Trigonal Li4Fe4S4Te3Se from first principles

This crystal was modelled from LiFeSSe (P3m1; itself made from ZnSe by substitution) by replacing 75% of the Se by Te in an ordered pattern.

Our DFT code relaxed the cell in LDA, with our DFT code's soft PAW datasets, plane waves to 420 eV, Gaussian smearing of 0.1 eV. A copy was also relaxed with the machine-learned potential SevenNet-0.

Computing times, on virtual CPUs of a shared Intel Xeon (Granite Rapids) server
Method | k-points | One run
LDA (our DFT code) | 5×5×5 | 79 s on 2 CPUs
r2SCAN (GPAW) | 5×5×5 | not given
SevenNet-0 | n/a | under 1 s on 1 CPU
One run is the wall time to compute the 16-atom cell from scratch, at fixed geometry with those k-points, plus any analysis of its bands, orbitals and charges, which differs between methods.

The density of states is a broadened average over interpolated bands, and can be 20% or more from the value at the Fermi level itself. The properties listed below are for a state with no moment on Fe. The formation energy's elemental references include the S8 molecule. The k-mesh alone can make changes of about 3% in the density of states, so its trend here is hardly resolved.

Property | Method and value
Formation energy (eV/atom) | LDA gives −0.494, SevenNet-0 gives −0.483
Volume per atom (Å³) | LDA gives 18.13, SevenNet-0 gives 20.77
Density of states within 0.4 eV of E_F (states/eV per atom) | LDA gives 0.64

It has no band gap in LDA. Local-orbital PBE in the program CP2K disagrees on the formation energy, giving −0.334 eV/atom.

At 0 K, SevenNet-0 finds it unstable, with imaginary vibration at the zone centre (down to 37i cm⁻¹). Its LDA energy of mixing from LiFeSSe and LiFeSTe in the P3m1 structure is −3 meV/atom.

The crystal is trigonal (P3m1). Its primitive cell in POSCAR format:
Li4Fe4S4Te3Se
1.0
0 0 6.7494
7.0456 0 0
-3.5228 6.1017 0
Li S Fe Te Se
4 4 4 3 1
Direct
0.0737 0.1667 0.3333
0.0556 0.1315 0.8158
0.0556 0.6842 0.3685
0.0556 0.6842 0.8158
0.4168 0.1667 0.3333
0.4006 0.1605 0.8302
0.4006 0.6698 0.3395
0.4006 0.6698 0.8302
0.4628 0.3352 0.1648
0.4628 0.3352 0.6705
0.4628 0.8295 0.1648
0.483 0.8333 0.6667
0.8189 0.3362 0.1638
0.8189 0.3362 0.6724
0.8189 0.8276 0.1638
0.8127 0.8333 0.6667